Relaxed structures: Al2Cu

One point defect at a time was put into Al2Cu: Al vacancy; Cu vacancy; Cu interstitial. The perfect cell has 27 atoms. Its lattice was held, and the atoms relaxed.

A neutral Al vacancy in Al2Cu (P-3m1), 27-atom cell, relaxed in PBE (GPAW):
{"group": "R3m", "cell": {"a": 8.628, "c": 18.668}, "sites": [["Al", "3a", 0, 0, 0.117], ["Al", "3a", 0, 0, 0.4502], ["Al", "9b", 0.2188, 0.1094, 0.6615], ["Al", "9b", 0.2217, 0.1109, 0.9953], ["Al", "9b", 0.2221, 0.4443, 0.9952], ["Al", "18c", 0.0006, 0.3291, 0.7827], ["Cu", "9b", 0.1039, 0.5519, 0.221], ["Cu", "9b", 0.1082, 0.5541, 0.889], ["Cu", "9b", 0.1094, 0.2188, 0.8892]]}

A neutral Cu vacancy in Al2Cu (P-3m1), 27-atom cell, relaxed in PBE (GPAW):
{"group": "R-3m", "cell": {"a": 8.628, "c": 18.668}, "sites": [["Al", "18h", 0.1078, 0.2155, 0.1025], ["Al", "18h", 0.1092, 0.5546, 0.1073], ["Al", "18h", 0.1104, 0.5552, 0.4388], ["Cu", "6c", 0, 0, 0.3345], ["Cu", "18f", 0, 0.3395, 0]]}

A neutral Cu interstitial in Al2Cu (P-3m1), 27-atom cell, relaxed in PBE (GPAW):
{"group": "R-3m", "cell": {"a": 8.628, "c": 18.668}, "sites": [["Al", "18h", 0.0816, 0.5408, 0.094], ["Al", "18h", 0.1081, 0.554, 0.4384], ["Al", "18h", 0.1095, 0.2189, 0.1092], ["Cu", "3a", 0, 0, 0], ["Cu", "3b", 0, 0, 0.5], ["Cu", "6c", 0, 0, 0.3321], ["Cu", "18f", 0, 0.3087, 0]]}
